Relaxed structures: ZnS

The amount of Al in strained ZnS was varied, by putting it in place of one Zn atom (site 2 of 2) in cells of 32 and 8 atoms. In each cell the atoms and the lattice normal to the strained plane relaxed.

ZnS (P63mc), under +0.5% of biaxial strain in the (0001) plane, relaxed in LDA (GPAW):
{"group": "P6_3mc", "cell": {"a": 3.766, "c": 12.162}, "sites": [["S", "2a", 0, 0, 0.3122], ["S", "2b", "1/3", "2/3", 0.5618], ["Zn", "2a", 0, 0, 0.0005], ["Zn", "2b", "1/3", "2/3", 0.7506]]}

Al substituting for Zn (site 2 of 2) in ZnS (P63mc), under +0.5% of biaxial strain in the (0001) plane, 6.25% Al, relaxed in LDA (GPAW):
{"group": "P3m1", "cell": {"a": 7.533, "c": 12.177}, "sites": [["Al", "1a", 0, 0, 0.5018], ["S", "1a", 0, 0, 0.3148], ["S", "1a", 0, 0, 0.8121], ["S", "1b", "1/3", "2/3", 0.0609], ["S", "1c", "2/3", "1/3", 0.563], ["S", "3d", 0, 0.5, 0.8117], ["S", "3d", 0.0008, 0.5004, 0.3115], ["S", "3d", 0.1661, 0.3321, 0.5611], ["S", "3d", 0.3329, 0.1664, 0.0621], ["Zn", "1a", 0, 0, 0.0009], ["Zn", "1b", "1/3", "2/3", 0.2489], ["Zn", "1c", "2/3", "1/3", 0.7525], ["Zn", "3d", 0.1667, 0.3334, 0.7532], ["Zn", "3d", 0.3371, 0.1686, 0.2502], ["Zn", "3d", 0.5001, 0.0003, 0.0005], ["Zn", "3d", 0.5027, 0.0054, 0.4981]]}

Al substituting for Zn (site 2 of 2) in ZnS (P63mc), under +0.5% of biaxial strain in the (0001) plane, 25% Al, relaxed in LDA (GPAW):
8
Lattice="1.8832 3.2618 0 -3.7664 0 0 0 0 12.1344" pbc="T T T"
Zn 0 0 0.004
S 0 2.175 0.76
Zn 0 2.175 3.05
S 0 0 3.812
Al 0 0 6.085
S -1.883 1.087 6.774
Zn -1.883 1.087 9.127
S 0 0 9.826
